Crystal record: Ga3In2AlN6 (P4mm)

This crystal was derived from Sc3In2AlN6 (P4mm; itself made from ScN by substitution) by replacing Sc by Ga.

Method
VASP relaxed the cell in PBE, with PBE PAW potentials (N, Al, Ga_d, In_d), a 520 eV cutoff, Gaussian smearing of 0.1 eV. A copy was also relaxed with the machine-learned potential PET-OMat-S.

Computing times, on virtual CPUs of a shared server
Method | k-points | One run
PBE (VASP) | 9×9×2 | 3.4 min on 1 CPU
SCAN (VASP) | 9×9×2 | 27 min on 1 CPU
PET-OMat-S | n/a | under 1 s on 1 CPU
One run is the wall time to compute the 12-atom cell from scratch, at fixed geometry with those k-points, plus any analysis of its bands, orbitals and charges, which differs between methods.

The cell's proportions changed by 23% as it relaxed. A machine-learned potential finds that this structure, once disturbed, distorts and gains at least 333 meV per atom.

Structure
Tetragonal, P4mm (No. 99), with a = 2.982 Å, c = 15.488 Å
N 1a (0, 0, 0.8111), 1b (1/2, 1/2, 0.6510), 1a (0, 0, 0.4630), 1b (1/2, 1/2, 0.3140), 1a (0, 0, 0.1579), 1b (1/2, 1/2, 0.9985)
Al 1a (0, 0, 0.3401)
Ga 1a (0, 0, 0.0306), 1a (0, 0, 0.6839), 1b (1/2, 1/2, 0.1874)
In 1b (1/2, 1/2, 0.8547), 1b (1/2, 1/2, 0.5076)

Al has 5 N at 1.90 to 2.15 Å; In has 5 N at 2.21 to 2.23 Å; Ga has 5 N at 1.96 to 2.17 Å.

Properties
Formation energy (eV/atom): PBE gives −0.016, PET-OMat-S gives −0.080
Volume per atom (Å³): PBE gives 11.48, PET-OMat-S gives 11.48
Bulk modulus (GPa): PET-OMat-S gives 161

It has no band gap in PBE.

Stability
At 0 K, PET-OMat-S finds it unstable, with imaginary vibration in a supercell of 48 atoms (down to 294i cm⁻¹).